Relaxed structures: InGaP2

In InGaP2, every In atom was replaced by Al or Sb. Each began in the structure of InGaP2, and the atoms and the lattice relaxed within its symmetry.

AlGaP2 (P3m1), relaxed in PBEsol:
{"group": "P3m1", "cell": {"a": 3.847, "c": 12.665}, "sites": [["Al", "1a", 0, 0, 0.7496], ["Al", "1c", "2/3", "1/3", 0.0003], ["Ga", "1a", 0, 0, 0.2508], ["Ga", "1c", "2/3", "1/3", 0.5], ["P", "1a", 0, 0, 0.4375], ["P", "1a", 0, 0, 0.9372], ["P", "1c", "2/3", "1/3", 0.1879], ["P", "1c", "2/3", "1/3", 0.6867]]}

SbGaP2 (P3m1), unstable to distortion according to a learned potential, relaxed in PBEsol:
{"group": "P3m1", "cell": {"a": 3.81, "c": 15.218}, "sites": [["Ga", "1a", 0, 0, 0.2734], ["Ga", "1c", "2/3", "1/3", 0.4825], ["P", "1a", 0, 0, 0.4326], ["P", "1a", 0, 0, 0.9353], ["P", "1c", "2/3", "1/3", 0.2227], ["P", "1c", "2/3", "1/3", 0.6411], ["Sb", "1a", 0, 0, 0.7339], ["Sb", "1c", "2/3", "1/3", 0.0285]]}
